LaLuRh6B4 (P6/mmm)

LaLuRh6B4 was built from LaRh3B2 (P6/mmm) by replacing 50% of the La by Lu in an ordered pattern.

Structure relaxed by r2SCAN in our DFT code. Relaxed separately: PBE (our DFT code) and the machine-learned potential SevenNet-0.

Computing times, on virtual CPUs of a shared Intel Xeon (Granite Rapids) server
Method | k-points | One run
r2SCAN (our DFT code) | 6×6×5 | 70 s on 1 CPU
r2SCAN (VASP) | 6×6×5 | not given
PBE (our DFT code) | 6×6×5 | 51 s on 1 CPU
LAK (VASP) | 6×6×5 | not given
SevenNet-0 | n/a | under 1 s on 1 CPU
One run is the wall time to compute the 12-atom cell from scratch, at fixed geometry with those k-points, plus any analysis of its bands, orbitals and charges, which differs between methods.

The density of states is a broadened average over interpolated bands, and can be 20% or more from the value at the Fermi level itself.

The crystal is hexagonal, P6/mmm (No. 191), with a = 5.400 Å, c = 6.311 Å. Its sites are B 2c (1/3, 2/3, 0), 2d (1/3, 2/3, 1/2); Rh 6i (0, 1/2, 0.242); Lu 1a (0, 0, 0); La 1b (0, 0, 1/2).

Property | r2SCAN | PBE | SevenNet-0
Formation energy (eV/atom) | −0.737 | −0.676 | −0.713
Volume per atom (Å³) | 13.28 | 13.47 | 13.54
Bulk modulus (GPa) | n/a | 206 | 199
Density of states within 0.4 eV of E_F (states/eV per atom) | 0.35 | 0.39 | n/a
Shear modulus (GPa) | n/a | 105 | 65
Debye temperature from elasticity (K) | n/a | 452 | 360

It has no band gap in r2SCAN.

At 0 K, PBE finds no imaginary vibration at the zone centre. Its r2SCAN energy of mixing from LaRh3B2 and LuRh3B2 in the P6/mmm structure is +10 meV/atom.